Relaxed structures: TiAu

In TiAu, one Ti atom in 16 was replaced by Hf or Ta. All runs used one cell of 32 atoms, in which the atoms and the lattice relaxed.

TiAu (P4/mmm), relaxed in r2SCAN (VASP):
{"group": "P4/mmm", "cell": {"a": 2.907, "c": 3.958}, "sites": [["Au", "1d", 0.5, 0.5, 0.5], ["Ti", "1a", 0, 0, 0]]}

TiAu (P4/mmm), relaxed in PBEsol (VASP):
{"group": "P4/mmm", "cell": {"a": 2.865, "c": 3.959}, "sites": [["Au", "1d", 0.5, 0.5, 0.5], ["Ti", "1a", 0, 0, 0]]}

Hf substituting for Ti in TiAu (P4/mmm), 1 in 16, relaxed in r2SCAN (VASP):
{"group": "I4/mmm", "cell": {"a": 11.668, "c": 7.929}, "sites": [["Au", "16k", 0.1249, 0.3751, 0.25], ["Au", "16m", 0.1261, 0.1261, 0.2514], ["Hf", "2a", 0, 0, 0], ["Ti", "2b", 0, 0, 0.5], ["Ti", "4c", 0, 0.5, 0], ["Ti", "8h", 0.2489, 0.2489, 0], ["Ti", "8i", 0, 0.2559, 0], ["Ti", "8j", 0, 0.2494, 0.5]]}

Hf substituting for Ti in TiAu (P4/mmm), 1 in 16, relaxed in PBEsol (VASP):
{"group": "I4/mmm", "cell": {"a": 11.494, "c": 7.939}, "sites": [["Au", "16k", 0.1248, 0.3752, 0.25], ["Au", "16m", 0.1262, 0.1262, 0.2519], ["Hf", "2a", 0, 0, 0], ["Ti", "2b", 0, 0, 0.5], ["Ti", "4c", 0, 0.5, 0], ["Ti", "8h", 0.2489, 0.2489, 0], ["Ti", "8i", 0, 0.2555, 0], ["Ti", "8j", 0, 0.2496, 0.5]]}

Ta substituting for Ti in TiAu (P4/mmm), 1 in 16, relaxed in r2SCAN (VASP):
{"group": "I4/mmm", "cell": {"a": 11.576, "c": 7.997}, "sites": [["Au", "16k", 0.1247, 0.3753, 0.25], ["Au", "16m", 0.1257, 0.1257, 0.2537], ["Ta", "2a", 0, 0, 0], ["Ti", "2b", 0, 0, 0.5], ["Ti", "4c", 0, 0.5, 0], ["Ti", "8h", 0.249, 0.249, 0], ["Ti", "8i", 0, 0.2448, 0], ["Ti", "8j", 0, 0.2518, 0.5]]}

Ta substituting for Ti in TiAu (P4/mmm), 1 in 16, relaxed in PBEsol (VASP):
{"group": "I4/mmm", "cell": {"a": 11.433, "c": 7.972}, "sites": [["Au", "16k", 0.1247, 0.3753, 0.25], ["Au", "16m", 0.1257, 0.1257, 0.2533], ["Ta", "2a", 0, 0, 0], ["Ti", "2b", 0, 0, 0.5], ["Ti", "4c", 0, 0.5, 0], ["Ti", "8h", 0.2491, 0.2491, 0], ["Ti", "8i", 0, 0.2457, 0], ["Ti", "8j", 0, 0.2516, 0.5]]}
